Computed properties of Sc2RuCo (P4/mmm)

Sc2RuCo was modelled from Sc2RuNi (P4/mmm) by replacing Ni by Co.

The geometry is from r2SCAN (500 eV cutoff) under symmetry constraints. Values from the hybrid HSE06 follow a separate relaxation.

Computing times, on virtual CPUs of a shared AMD EPYC server
Method | k-points | One run
r2SCAN | 12×12×6 | 42 s on 1 CPU
r2SCAN+SOC | 12×12×6 | 84 s on 1 CPU
HSE06 | 10×10×5 | 35 s on 4 CPUs
One run is the wall time to compute the 4-atom cell from scratch, at fixed geometry with those k-points, plus any analysis of its bands, orbitals and charges, which differs between methods.

The properties listed below are for a state with no moment on Co. The plasma energy is the unscreened one, from the bands' slopes on the Fermi surface, which was sampled on a fine grid of its own, and not on the k-mesh. It is not the plasmon's energy, which is shifted by transitions between bands. Among metals that have been measured, Drude fits to optical data mostly come within 10% of such values for simple and noble metals. They are up to about 40% lower for transition metals and their compounds, and lower still for strongly correlated ones. The mean over directions is a root mean square. The resistivity is only the part that phonons cause in a perfect, ordered crystal, by the Boltzmann equation with harmonic phonons and no thermal expansion. In tests, half of 74 compounds measured 1.1 to 2 times r2SCAN's value, or 1.2 to 2.1 times PBEsol's, in part from their defects. A quarter measured more, carbides often several times as much, and a few about a third less than was computed. The mean over directions is the inverse of the mean conductivity, and is near a polycrystal's value. HSE06 tends to make a metal's bands too wide and its moments too large, so a GGA is often nearer to measurement.

The crystal is tetragonal (P4/mmm). Its primitive cell in extended XYZ format, in Å:
4
Lattice="3.1541 0 0 0 3.1541 0 0 0 6.282" pbc="T T T"
Sc 0 0 1.553
Sc 0 0 4.729
Co 1.577 1.577 0
Ru 1.577 1.577 3.141

Method | Formation energy (eV/atom) | Volume per atom (Å³) | Resistivity from phonons at 300 K (mean over directions), in μΩ cm | Drude plasma energy (mean over directions), in eV
r2SCAN | −0.430 | 15.62 | 4.57 | 5.41
HSE06 | −0.470 | 15.57 | n/a | n/a

It has no band gap in r2SCAN. It has none in HSE06 either. PBEsol in a DFT program disagrees on the resistivity from phonons at 300 K (mean over directions), giving 5.75 μΩ cm.

At 0 K, r2SCAN finds no imaginary vibration in a supercell of 128 atoms.